Relaxed structures: InGaPSb

In InGaPSb, every Ga atom was replaced by B or Al. Each began in the structure of InGaPSb, and the atoms and the lattice relaxed within its symmetry.

InGaPSb (Pmm2), relaxed in LDA (CP2K):
{"group": "Pmm2", "cell": {"a": 4.157, "b": 4.218, "c": 5.984}, "sites": [["Ga", "1d", 0.5, 0.5, 0.4767], ["In", "1a", 0, 0, 0.0269], ["P", "1b", 0, 0.5, 0.2671], ["Sb", "1c", 0.5, 0, 0.7294]]}

InBPSb (Pmm2), unstable to distortion according to a learned potential, relaxed in PBE (VASP):
{"group": "Pmm2", "cell": {"a": 3.245, "b": 4.024, "c": 6.76}, "sites": [["B", "1d", 0.5, 0.5, 0.4652], ["In", "1a", 0, 0, 0.0623], ["P", "1b", 0, 0.5, 0.3113], ["Sb", "1c", 0.5, 0, 0.6612]]}

InBPSb (Pmm2), unstable to distortion according to a learned potential, relaxed in LDA (CP2K):
{"group": "Pmm2", "cell": {"a": 3.194, "b": 3.943, "c": 6.592}, "sites": [["B", "1d", 0.5, 0.5, 0.4664], ["In", "1a", 0, 0, 0.0613], ["P", "1b", 0, 0.5, 0.3088], ["Sb", "1c", 0.5, 0, 0.6636]]}

InAlPSb (Pmm2), held on the lattice of InGaPSb, relaxed in LDA (CP2K):
{"group": "Pmm2", "cell": {"a": 4.159, "b": 4.223, "c": 5.978}, "sites": [["Al", "1d", 0.5, 0.5, 0.4749], ["In", "1a", 0, 0, 0.0266], ["P", "1b", 0, 0.5, 0.2689], ["Sb", "1c", 0.5, 0, 0.7295]]}
